Mg2SnZnO4 (P4mm)

The starting structure is that of SnO (P4/nmm), with 1/2 of the Sn replaced by Mg and 1/4 of the Sn replaced by Zn in one ordered arrangement.

VASP relaxed the cell in r2SCAN+D3(BJ), with PBE PAW potentials (O, Mg, Zn, Sn_d), a 520 eV cutoff, Gaussian smearing of 0.1 eV. That geometry also served for the hybrid HSE06 (VASP). A copy was also relaxed with PBE+D3(BJ) (VASP).

Computing times, on virtual CPUs of a shared server
Method | k-points | One run
r2SCAN+D3(BJ) (VASP) | 10×10×5 | not given
r2SCAN+D3(BJ) (GPAW) | 10×10×5 | 9.1 min on 8 CPUs
PBE+D3(BJ) (VASP) | 10×10×5 | not given
LAK (VASP) | 10×10×5 | not given
HSE06 (VASP) | 5×5×3 | not given
One run is the wall time to compute the 8-atom cell from scratch, at fixed geometry with those k-points, plus any analysis of its bands, orbitals and charges, which differs between methods.

A machine-learned potential finds that this structure, once disturbed, distorts and gains at least 177 meV per atom. The HSE06 k-mesh misses a band edge, which was reached by a step of 0.34 eV along the r2SCAN+D3(BJ) bands.

The crystal is tetragonal (P4mm). Its primitive cell in extended XYZ format, in Å:
8
Lattice="3.9074 0 0 0 3.9074 0 0 0 7.8747" pbc="T T T"
O 1.954 0 7.7
O 0 1.954 7.7
O 1.954 0 4.216
O 0 1.954 4.216
Mg 0 0 0.019
Mg 1.954 1.954 7.653
Zn 0 0 4.723
Sn 1.954 1.954 3.146

Mg has 4 O at 1.95 to 1.96 Å; Zn has 4 O at 2.02 Å; Sn has 4 O at 2.23 Å.

At 0 K, the machine-learned potential MACE-MPA-0+D3(BJ) finds it unstable, with imaginary vibration at the zone centre (down to 130i cm⁻¹).

Property | r2SCAN+D3(BJ) | HSE06 | PBE+D3(BJ)
Band gap (eV) | 1.90 | 2.49 | 1.42
Formation energy (eV/atom) | −1.930 | n/a | −1.760
Volume per atom (Å³) | 15.03 | n/a | 15.03
Harmonic-mean electron mass (m_e) | 0.360 | n/a | 0.351
Harmonic-mean hole mass (m_e) | 1.84 | n/a | 1.87

In r2SCAN+D3(BJ) the gap is indirect; the valence edge is mainly O p and Sn s.